Relaxed structures: Ga6P2AsSb3

In Ga6P2AsSb3, one Sb atom in 9 (site 2 of 3) was replaced by Si, Ge or Se. All runs used one cell of 36 atoms, in which the atoms and the lattice relaxed.

Ga6P2AsSb3 (P3m1), relaxed in BEEF-vdW (VASP):
{"group": "P3m1", "cell": {"a": 4.201, "c": 20.621}, "sites": [["As", "1a", 0, 0, 0.6299], ["Ga", "1a", 0, 0, 0.5091], ["Ga", "1a", 0, 0, 0.9984], ["Ga", "1b", "1/3", "2/3", 0.3288], ["Ga", "1b", "1/3", "2/3", 0.8493], ["Ga", "1c", "2/3", "1/3", 0.1476], ["Ga", "1c", "2/3", "1/3", 0.6687], ["P", "1a", 0, 0, 0.1152], ["P", "1b", "1/3", "2/3", 0.9648], ["Sb", "1b", "1/3", "2/3", 0.4591], ["Sb", "1c", "2/3", "1/3", 0.2796], ["Sb", "1c", "2/3", "1/3", 0.7995]]}

Si substituting for Sb (site 2 of 3) in Ga6P2AsSb3 (P3m1), 1 in 9, relaxed in r2SCAN (VASP):
{"group": "P31m", "cell": {"a": 7.071, "c": 20.275}, "sites": [["As", "3c", 0, 0.3328, 0.3744], ["Ga", "1a", 0, 0, 0.1511], ["Ga", "1a", 0, 0, 0.6576], ["Ga", "2b", "1/3", "2/3", 0.151], ["Ga", "2b", "1/3", "2/3", 0.6688], ["Ga", "3c", 0, 0.3096, 0.4963], ["Ga", "3c", 0, 0.3337, 0.9999], ["Ga", "3c", 0, 0.667, 0.3356], ["Ga", "3c", 0, 0.6682, 0.8479], ["P", "1a", 0, 0, 0.0353], ["P", "2b", "1/3", "2/3", 0.0355], ["P", "3c", 0, 0.3341, 0.8834], ["Sb", "2b", "1/3", "2/3", 0.5398], ["Sb", "3c", 0, 0.6664, 0.2039], ["Sb", "3c", 0, 0.674, 0.7174], ["Si", "1a", 0, 0, 0.5394]]}

Si substituting for Sb (site 2 of 3) in Ga6P2AsSb3 (P3m1), 1 in 9, relaxed in PBEsol (VASP):
{"group": "P31m", "cell": {"a": 7.049, "c": 20.246}, "sites": [["As", "3c", 0, 0.3332, 0.3742], ["Ga", "1a", 0, 0, 0.1505], ["Ga", "1a", 0, 0, 0.6573], ["Ga", "2b", "1/3", "2/3", 0.1505], ["Ga", "2b", "1/3", "2/3", 0.669], ["Ga", "3c", 0, 0.3097, 0.4958], ["Ga", "3c", 0, 0.3337, 0.9999], ["Ga", "3c", 0, 0.6673, 0.3355], ["Ga", "3c", 0, 0.6682, 0.8489], ["P", "1a", 0, 0, 0.0348], ["P", "2b", "1/3", "2/3", 0.035], ["P", "3c", 0, 0.3343, 0.8834], ["Sb", "2b", "1/3", "2/3", 0.5399], ["Sb", "3c", 0, 0.6664, 0.2039], ["Sb", "3c", 0, 0.6747, 0.7182], ["Si", "1a", 0, 0, 0.5392]]}

Si substituting for Sb (site 2 of 3) in Ga6P2AsSb3 (P3m1), 1 in 9, relaxed in BEEF-vdW (VASP):
{"group": "P31m", "cell": {"a": 7.194, "c": 20.666}, "sites": [["As", "3c", 0, 0.333, 0.3743], ["Ga", "1a", 0, 0, 0.1503], ["Ga", "1a", 0, 0, 0.6569], ["Ga", "2b", "1/3", "2/3", 0.1502], ["Ga", "2b", "1/3", "2/3", 0.6691], ["Ga", "3c", 0, 0.309, 0.496], ["Ga", "3c", 0, 0.3337, 0.9999], ["Ga", "3c", 0, 0.6673, 0.3353], ["Ga", "3c", 0, 0.6683, 0.8491], ["P", "1a", 0, 0, 0.035], ["P", "2b", "1/3", "2/3", 0.0352], ["P", "3c", 0, 0.3342, 0.8839], ["Sb", "2b", "1/3", "2/3", 0.5399], ["Sb", "3c", 0, 0.6664, 0.2033], ["Sb", "3c", 0, 0.6749, 0.7182], ["Si", "1a", 0, 0, 0.5389]]}

Ge substituting for Sb (site 2 of 3) in Ga6P2AsSb3 (P3m1), 1 in 9, relaxed in r2SCAN (VASP):
{"group": "P31m", "cell": {"a": 7.078, "c": 20.296}, "sites": [["As", "3c", 0, 0.3331, 0.3739], ["Ga", "1a", 0, 0, 0.1511], ["Ga", "1a", 0, 0, 0.6592], ["Ga", "2b", "1/3", "2/3", 0.151], ["Ga", "2b", "1/3", "2/3", 0.6691], ["Ga", "3c", 0, 0.3134, 0.4955], ["Ga", "3c", 0, 0.3336, 0], ["Ga", "3c", 0, 0.6671, 0.3352], ["Ga", "3c", 0, 0.6678, 0.8481], ["Ge", "1a", 0, 0, 0.5395], ["P", "1a", 0, 0, 0.0354], ["P", "2b", "1/3", "2/3", 0.0355], ["P", "3c", 0, 0.3339, 0.8837], ["Sb", "2b", "1/3", "2/3", 0.5401], ["Sb", "3c", 0, 0.6665, 0.2036], ["Sb", "3c", 0, 0.673, 0.7178]]}

Ge substituting for Sb (site 2 of 3) in Ga6P2AsSb3 (P3m1), 1 in 9, relaxed in PBEsol (VASP):
{"group": "P31m", "cell": {"a": 7.058, "c": 20.285}, "sites": [["As", "3c", 0, 0.3334, 0.3734], ["Ga", "1a", 0, 0, 0.1503], ["Ga", "1a", 0, 0, 0.659], ["Ga", "2b", "1/3", "2/3", 0.1504], ["Ga", "2b", "1/3", "2/3", 0.6692], ["Ga", "3c", 0, 0.3137, 0.4947], ["Ga", "3c", 0, 0.3337, 0.0001], ["Ga", "3c", 0, 0.6673, 0.335], ["Ga", "3c", 0, 0.6678, 0.8496], ["Ge", "1a", 0, 0, 0.5392], ["P", "1a", 0, 0, 0.0348], ["P", "2b", "1/3", "2/3", 0.0351], ["P", "3c", 0, 0.334, 0.8838], ["Sb", "2b", "1/3", "2/3", 0.5401], ["Sb", "3c", 0, 0.6666, 0.2036], ["Sb", "3c", 0, 0.6738, 0.719]]}

Ge substituting for Sb (site 2 of 3) in Ga6P2AsSb3 (P3m1), 1 in 9, relaxed in BEEF-vdW (VASP):
{"group": "P31m", "cell": {"a": 7.206, "c": 20.704}, "sites": [["As", "3c", 0, 0.3334, 0.3735], ["Ga", "1a", 0, 0, 0.15], ["Ga", "1a", 0, 0, 0.6594], ["Ga", "2b", "1/3", "2/3", 0.1501], ["Ga", "2b", "1/3", "2/3", 0.6694], ["Ga", "3c", 0, 0.314, 0.4949], ["Ga", "3c", 0, 0.3336, 0], ["Ga", "3c", 0, 0.6674, 0.3348], ["Ga", "3c", 0, 0.6677, 0.8496], ["Ge", "1a", 0, 0, 0.5392], ["P", "1a", 0, 0, 0.035], ["P", "2b", "1/3", "2/3", 0.0352], ["P", "3c", 0, 0.3339, 0.8843], ["Sb", "2b", "1/3", "2/3", 0.5401], ["Sb", "3c", 0, 0.6666, 0.203], ["Sb", "3c", 0, 0.6733, 0.7189]]}

Se substituting for Sb (site 2 of 3) in Ga6P2AsSb3 (P3m1), 1 in 9, relaxed in r2SCAN (VASP):
{"group": "P31m", "cell": {"a": 7.161, "c": 20.183}, "sites": [["As", "3c", 0, 0.3302, 0.3699], ["Ga", "1a", 0, 0, 0.1525], ["Ga", "1a", 0, 0, 0.6692], ["Ga", "2b", "1/3", "2/3", 0.1518], ["Ga", "2b", "1/3", "2/3", 0.672], ["Ga", "3c", 0, 0.3277, 0.4906], ["Ga", "3c", 0, 0.3332, 0.0021], ["Ga", "3c", 0, 0.6653, 0.3323], ["Ga", "3c", 0, 0.6684, 0.8521], ["P", "1a", 0, 0, 0.0358], ["P", "2b", "1/3", "2/3", 0.0353], ["P", "3c", 0, 0.3328, 0.884], ["Sb", "2b", "1/3", "2/3", 0.5414], ["Sb", "3c", 0, 0.6659, 0.2012], ["Sb", "3c", 0, 0.668, 0.7189], ["Se", "1a", 0, 0, 0.5381]]}

Se substituting for Sb (site 2 of 3) in Ga6P2AsSb3 (P3m1), 1 in 9, relaxed in PBEsol (VASP):
{"group": "P31m", "cell": {"a": 7.131, "c": 20.097}, "sites": [["As", "3c", 0, 0.33, 0.3698], ["Ga", "1a", 0, 0, 0.1521], ["Ga", "1a", 0, 0, 0.6686], ["Ga", "2b", "1/3", "2/3", 0.1515], ["Ga", "2b", "1/3", "2/3", 0.6722], ["Ga", "3c", 0, 0.3273, 0.4907], ["Ga", "3c", 0, 0.3333, 0.0021], ["Ga", "3c", 0, 0.665, 0.3324], ["Ga", "3c", 0, 0.6687, 0.8523], ["P", "1a", 0, 0, 0.0352], ["P", "2b", "1/3", "2/3", 0.0349], ["P", "3c", 0, 0.3332, 0.8838], ["Sb", "2b", "1/3", "2/3", 0.5418], ["Sb", "3c", 0, 0.6658, 0.2012], ["Sb", "3c", 0, 0.6685, 0.7193], ["Se", "1a", 0, 0, 0.5385]]}

Se substituting for Sb (site 2 of 3) in Ga6P2AsSb3 (P3m1), 1 in 9, relaxed in BEEF-vdW (VASP):
{"group": "P31m", "cell": {"a": 7.279, "c": 20.534}, "sites": [["As", "3c", 0, 0.33, 0.3696], ["Ga", "1a", 0, 0, 0.152], ["Ga", "1a", 0, 0, 0.6699], ["Ga", "2b", "1/3", "2/3", 0.1513], ["Ga", "2b", "1/3", "2/3", 0.6723], ["Ga", "3c", 0, 0.3283, 0.4904], ["Ga", "3c", 0, 0.3332, 0.002], ["Ga", "3c", 0, 0.6651, 0.3317], ["Ga", "3c", 0, 0.6684, 0.8527], ["P", "1a", 0, 0, 0.0357], ["P", "2b", "1/3", "2/3", 0.0352], ["P", "3c", 0, 0.3329, 0.8844], ["Sb", "2b", "1/3", "2/3", 0.5418], ["Sb", "3c", 0, 0.6657, 0.2006], ["Sb", "3c", 0, 0.6675, 0.7194], ["Se", "1a", 0, 0, 0.5383]]}
